Relaxed structures: HfZrCN

Biaxial strain was applied to HfZrCN in the (0001) plane. Positive strain is tensile. The atoms and the rest of the lattice relaxed, so that the only stress is the imposed one.

HfZrCN (R3m), -2% biaxial strain in the (0001) plane, relaxed in PBE (VASP):
{"group": "R3m", "cell": {"a": 3.204, "c": 16.239}, "sites": [["C", "3a", 0, 0, 0.0016], ["Hf", "3a", 0, 0, 0.7489], ["N", "3a", 0, 0, 0.4981], ["Zr", "3a", 0, 0, 0.2514]]}

HfZrCN (R3m), -1% biaxial strain in the (0001) plane, relaxed in PBE (VASP):
{"group": "R3m", "cell": {"a": 3.237, "c": 16.139}, "sites": [["C", "3a", 0, 0, 0.9984], ["Hf", "3a", 0, 0, 0.2511], ["N", "3a", 0, 0, 0.5019], ["Zr", "3a", 0, 0, 0.7487]]}

HfZrCN (R3m), +1% biaxial strain in the (0001) plane, relaxed in PBE (VASP):
{"group": "R3m", "cell": {"a": 3.302, "c": 15.948}, "sites": [["C", "3a", 0, 0, 0.9984], ["Hf", "3a", 0, 0, 0.2509], ["N", "3a", 0, 0, 0.5018], ["Zr", "3a", 0, 0, 0.7488]]}

HfZrCN (R3m), +2% biaxial strain in the (0001) plane, relaxed in PBE (VASP):
{"group": "R3m", "cell": {"a": 3.335, "c": 15.852}, "sites": [["C", "3a", 0, 0, 0.9984], ["Hf", "3a", 0, 0, 0.2508], ["N", "3a", 0, 0, 0.5018], ["Zr", "3a", 0, 0, 0.7489]]}

HfZrCN (R3m), +2% biaxial strain in the (0001) plane, other dimensions held, relaxed in PBE (VASP):
{"group": "R3m", "cell": {"a": 3.335, "c": 16.042}, "sites": [["C", "3a", 0, 0, 0.9984], ["Hf", "3a", 0, 0, 0.251], ["N", "3a", 0, 0, 0.5019], ["Zr", "3a", 0, 0, 0.7487]]}
